Crystal record: CaS2 (Cmcm)

CaS2 was built from SrO2 (Pnma) by replacing Sr by Ca, then replacing O by S.

How was it computed?
The geometry is from r2SCAN (our DFT code, 500 eV cutoff) under symmetry constraints. Values from the hybrid HSE06 (our DFT code) and PBEsol (our DFT code) follow a separate relaxation.

Computing times, on virtual CPUs of a shared AMD EPYC server
Method | k-points | One run
r2SCAN (our DFT code) | 7×7×6 | 53 s on 1 CPU
r2SCAN (VASP) | 7×7×6 | not given
PBEsol (our DFT code) | 7×7×6 | 19 s on 1 CPU
TM (VASP) | 7×7×6 | not given
r2SCAN+D3(BJ) (our DFT code) | 7×7×6 | 25 s on 1 CPU
HISS (our DFT code) | 7×7×6 | 64 s on 4 CPUs
HSE06 (our DFT code) | 7×7×6 | 55 s on 4 CPUs
RPA@r2SCAN (VASP) | n/a | not given
One run is the wall time to compute the 6-atom cell from scratch, at fixed geometry with those k-points, plus any analysis of its bands, orbitals and charges, which differs between methods. The RPA's time for a cell covers about twenty starts of its program, on the primitive cell and several k-meshes, which count as one run.

A machine-learned potential finds that this structure, once disturbed, distorts and gains at least 10 meV per atom. The formation energy's elemental references include the S8 molecule.

Where are the atoms?
The crystal is orthorhombic (Cmcm). Its primitive cell in fractional coordinates:
a, b, c = 5.81, 5.81, 5.419 Å; α, β, γ = 90°, 90°, 126.37°
S 0.9214 0.6733 0.75
S 0.0786 0.3267 0.25
S 0.6733 0.9214 0.25
S 0.3267 0.0786 0.75
Ca 0.8632 0.1368 0.75
Ca 0.1368 0.8632 0.25

Ca has 8 S at 2.91 to 2.93 Å.

What is known of its stability?
At 0 K, PBEsol finds it unstable, with imaginary vibration at the zone centre (down to 69i cm⁻¹). The RPA's numerical error is about 5 meV per atom in a crystal with a clear gap and 15 in one without, or at times three times that, so it doesn't resolve smaller differences. In RPA@r2SCAN (VASP), at the r2SCAN geometry, this crystal's formation energy from the elements is −1.544 eV/atom.

What does the calculation predict?
Property | r2SCAN | HSE06 | PBEsol
Band gap (eV) | 0.78 | 1.58 | 0.19
Formation energy (eV/atom) | −1.478 | −1.372 | −1.315
Volume per atom (Å³) | 24.55 | 24.72 | 23.35
Harmonic-mean electron mass (m_e) | 0.402 | 0.398 | n/a
Harmonic-mean hole mass (m_e) | 0.56 | 0.55 | n/a
Highest TO phonon at Γ (cm⁻¹) | n/a | 495 | 455

In r2SCAN the gap is indirect; the valence edge is mainly S p; the conduction edge is mainly S p. The hybrid HISS in our DFT code disagrees on the band gap, giving 2.13 eV. The cohesive energies that follow leave out zero-point motion and spin-orbit coupling. Auxiliary-field quantum Monte Carlo (AFQMC, in our DFT code with VASP) gives a cohesive energy of 4.07 ± 0.09 eV/atom at the r2SCAN geometry, while PBEsol gives 4.25, r2SCAN gives 4.12, Hartree-Fock gives 2.58 and the RPA on Hartree-Fock's orbitals gives 3.77.